Crystal record: Ti2Sn2S7Te (Pm)

The starting structure is that of SnS2 (P6_3mc), with 1/2 of the Sn replaced by Ti and 1/8 of the S replaced by Te in one ordered arrangement.

How was it computed?
We optimised the atoms and lattice with plane-wave PBE+D3(BJ) in VASP, keeping the symmetry. We then ran SCAN (VASP) on the result.

Computing times, on virtual CPUs of a shared server
Method | k-points | One run
PBE+D3(BJ) (VASP) | 5×8×3 | 3.4 min on 2 CPUs
SCAN (VASP) | 5×8×3 | 3.6 min on 6 CPUs
One run is the wall time to compute the 12-atom cell from scratch, at fixed geometry with those k-points, plus any analysis of its bands, orbitals and charges, which differs between methods.

The density of states is a broadened average over interpolated bands, and can be 20% or more from the value at the Fermi level itself. The orbitals' densities at the program's own Fermi level add up to more than the PBE+D3(BJ) density of states. Two such values in three are over 10% too low, and some by half. The formation energy's elemental references include the S8 molecule.

What does the calculation predict?
Method | Formation energy (eV/atom) | Volume per atom (Å³) | Density of states within 0.4 eV of E_F (states/eV per atom)
PBE+D3(BJ) | −0.859 | 21.73 | 0.17
SCAN | n/a | n/a | 0.13

It has no band gap in PBE+D3(BJ), and the states at the Fermi level are mainly Ti d.

Where are the atoms?
Monoclinic, Pm (No. 6), with a = 6.183 Å, b = 3.553 Å, c = 11.867 Å, β = 90.3°
S 1b (0.840, 1/2, 0.7447), 1a (0.661, 0, 0.2478), 1a (0.996, 0, 0.0253), 1a (0.997, 0, 0.4875), 1a (0.332, 0, 0.7429), 1b (0.170, 1/2, 0.2550), 1b (0.503, 1/2, 0.4891)
Ti 1b (0.844, 1/2, 0.1434), 1a (0.320, 0, 0.1452)
Sn 1a (0.668, 0, 0.6182), 1b (0.168, 1/2, 0.6136)
Te 1b (0.500, 1/2, 0.9874)